Crystal record: Hg2CuP (Cmcm)

Hg2CuP was derived from Na2CuP (Cmcm) by replacing Na by Hg.

PBEsol: plane-wave DFT (VASP), gave the structure
PET-OMat-S: machine-learned potential, relaxed for itself

Computing times, on virtual CPUs of a shared server
Method | k-points | One run
PBEsol (VASP) | 7×7×7 | 4.3 min on 4 CPUs
LAK (VASP) | 7×7×7 | 5.6 min on 16 CPUs
PET-OMat-S | n/a | under 1 s on 1 CPU
One run is the wall time to compute the 8-atom cell from scratch, at fixed geometry with those k-points, plus any analysis of its bands, orbitals and charges, which differs between methods.

The cell's proportions changed by 47% as it relaxed. A machine-learned potential finds that this structure, once disturbed, distorts and gains at least 73 meV per atom. The density of states is a broadened average over interpolated bands, and can be 20% or more from the value at the Fermi level itself. The formation energy's elemental references include orthorhombic P.

Formation energy (eV/atom): PBEsol gives 0.190, PET-OMat-S gives 0.214
Volume per atom (Å³): PBEsol gives 18.89, PET-OMat-S gives 20.80
Density of states at E_F (states/eV per atom): PBEsol gives 0.34

It has no band gap in PBEsol. With 9×9×9 k-points in place of 7×7×7, PBEsol gives a density of states at E_F of 0.30 states/eV per atom.

At 0 K, PET-OMat-S finds it unstable against strain. In PBEsol it is unstable against its elements.

The crystal is orthorhombic (Cmcm). Its primitive cell in JSON:
{"lattice_angstrom": [[4.5112, 0.0, 2.7457], [4.5112, 0.0, -2.7457], [0.0, 6.1015, 0.0]], "species": ["Hg", "Hg", "Hg", "Hg", "P", "P", "Cu", "Cu"], "fractional": [[0.0074, 0.6222, 0.25], [0.9926, 0.3778, 0.75], [0.3778, 0.9926, 0.25], [0.6222, 0.0074, 0.75], [0.2021, 0.7979, 0.75], [0.7979, 0.2021, 0.25], [0.5, 0.5, 0.5], [0.5, 0.5, 0.0]]}